Relaxed structures: HfTiSi4

In HfTiSi4, one Hf atom in 6 was replaced by Nb or W. All runs used one cell of 36 atoms, in which the atoms and the lattice relaxed.

Nb substituting for Hf in HfTiSi4 (F222), 1 in 6, relaxed in PBE:
{"group": "C222", "cell": {"a": 8.741, "b": 14.75, "c": 8.438}, "sites": [["Hf", "2a", 0, 0, 0], ["Hf", "4g", 0, 0.3339, 0], ["Hf", "4h", 0, 0.1665, 0.5], ["Nb", "2c", 0, 0.5, 0.5], ["Si", "4i", 0, 0, 0.3393], ["Si", "4j", 0, 0.5, 0.1661], ["Si", "4k", 0.25, 0.25, 0.092], ["Si", "4k", 0.25, 0.25, 0.4069], ["Si", "8l", 0.0002, 0.3344, 0.3404], ["Si", "8l", 0.0009, 0.167, 0.8399], ["Si", "8l", 0.247, 0.4173, 0.5924], ["Si", "8l", 0.2495, 0.0832, 0.906], ["Ti", "4k", 0.25, 0.25, 0.7485], ["Ti", "8l", 0.2496, 0.0834, 0.2496]]}

W substituting for Hf in HfTiSi4 (F222), 1 in 6, relaxed in PBE:
{"group": "C222", "cell": {"a": 8.715, "b": 14.704, "c": 8.423}, "sites": [["Hf", "2a", 0, 0, 0], ["Hf", "4g", 0, 0.3344, 0], ["Hf", "4h", 0, 0.1664, 0.5], ["Si", "4i", 0, 0, 0.3392], ["Si", "4j", 0, 0.5, 0.1701], ["Si", "4k", 0.25, 0.25, 0.0909], ["Si", "4k", 0.25, 0.25, 0.4067], ["Si", "8l", 0.001, 0.3346, 0.3401], ["Si", "8l", 0.0015, 0.1672, 0.8403], ["Si", "8l", 0.2447, 0.4176, 0.5927], ["Si", "8l", 0.2491, 0.083, 0.9052], ["Ti", "4k", 0.25, 0.25, 0.7466], ["Ti", "8l", 0.2496, 0.0834, 0.2493], ["W", "2c", 0, 0.5, 0.5]]}
